Monoclinic Sc4Pb3Ge from first principles

This crystal was derived from ScSi (Cmcm) by replacing Si by Pb, then replacing 25% of the Pb by Ge in an ordered pattern.

We optimised the atoms and lattice with plane-wave r2SCAN, keeping the symmetry. For comparison we relaxed it with PBEsol and the machine-learned potential PET-OMAD-S.

Computing times, on virtual CPUs of a shared AMD EPYC server
Method | k-points | One run
r2SCAN | 6×6×6 | 1.7 min on 1 CPU
PBEsol | 6×6×6 | 93 s on 1 CPU
PET-OMAD-S | n/a | under 1 s on 1 CPU
One run is the wall time to compute the 8-atom cell from scratch, at fixed geometry with those k-points, plus any analysis of its bands, orbitals and charges, which differs between methods.

The density of states is a broadened average over interpolated bands, and can be 20% or more from the value at the Fermi level itself.

data_Sc4Pb3Ge
_symmetry_space_group_name_H-M 'Cm'
_symmetry_Int_Tables_number 8
_cell_length_a 8.439
_cell_length_b 8.273
_cell_length_c 5.828
_cell_angle_alpha 90
_cell_angle_beta 111.38
_cell_angle_gamma 90
loop_
_atom_site_label
_atom_site_fract_x
_atom_site_fract_y
_atom_site_fract_z
Ge1 0.6741 0 0.203
Pb1 0.1799 0 0.2201
Pb2 0.0747 0.2556 0.7956
Sc1 0.808 0 0.72
Sc2 0.314 0 0.761
Sc3 0.4373 0.252 0.2524

Property | Method and value
Formation energy (eV/atom) | r2SCAN gives −0.540, PBEsol gives −0.484, PET-OMAD-S gives −0.476
Volume per atom (Å³) | r2SCAN gives 23.68, PBEsol gives 23.04, PET-OMAD-S gives 23.05
Bulk modulus (GPa) | PET-OMAD-S gives 70
Density of states within 0.4 eV of E_F (states/eV per atom) | r2SCAN gives 0.57, PBEsol gives 0.61

It has no band gap in r2SCAN, and the states at the Fermi level are mainly Sc d.

At 0 K, r2SCAN finds no imaginary vibration at the zone centre. Its r2SCAN energy of mixing from ScPb and ScGe in the Cmcm structure is +58 meV/atom.